Relaxed structures: Ga2TaNbN4

The Ga and Ta atoms of Ga2TaNbN4 were arranged in different patterns on the sites that they share. All patterns used one cell of 16 atoms with 6 of these sites, and the atoms and the lattice relaxed.

Ga2TaNbN4 (P-6m2), P-6m2 order with 40% unlike pairs, relaxed in PBE (VASP):
{"group": "P-6m2", "cell": {"a": 2.985, "c": 10.609}, "sites": [["Ga", "2g", 0, 0, 0.2511], ["N", "2h", "1/3", "2/3", 0.3666], ["N", "2i", "2/3", "1/3", 0.1341], ["Nb", "1f", "2/3", "1/3", 0.5], ["Ta", "1c", "1/3", "2/3", 0]]}

Ga2TaNbN4 (P-6m2), P-6m2 order with 20% unlike pairs, unstable to distortion according to a learned potential, relaxed in PBE (VASP):
{"group": "P-6m2", "cell": {"a": 2.994, "c": 21.631}, "sites": [["Ga", "2g", 0, 0, 0.1221], ["Ga", "2h", "1/3", "2/3", 0.2395], ["N", "2h", "1/3", "2/3", 0.0649], ["N", "2h", "1/3", "2/3", 0.437], ["N", "2i", "2/3", "1/3", 0.1794], ["N", "2i", "2/3", "1/3", 0.3083], ["Nb", "1e", "2/3", "1/3", 0], ["Nb", "1f", "2/3", "1/3", 0.5], ["Ta", "2g", 0, 0, 0.3715]]}

Ga2TaNbN4 (P3m1), P3m1 order with 20% unlike pairs, relaxed in PBE (VASP):
{"group": "P3m1", "cell": {"a": 3.075, "c": 12.669}, "sites": [["Ga", "1a", 0, 0, 0.7311], ["Ga", "1b", "1/3", "2/3", 0.9331], ["N", "1b", "1/3", "2/3", 0.4004], ["N", "1b", "1/3", "2/3", 0.6092], ["N", "1c", "2/3", "1/3", 0.2193], ["N", "1c", "2/3", "1/3", 0.8037], ["Nb", "1c", "2/3", "1/3", 0.5084], ["Ta", "1a", 0, 0, 0.2948]]}
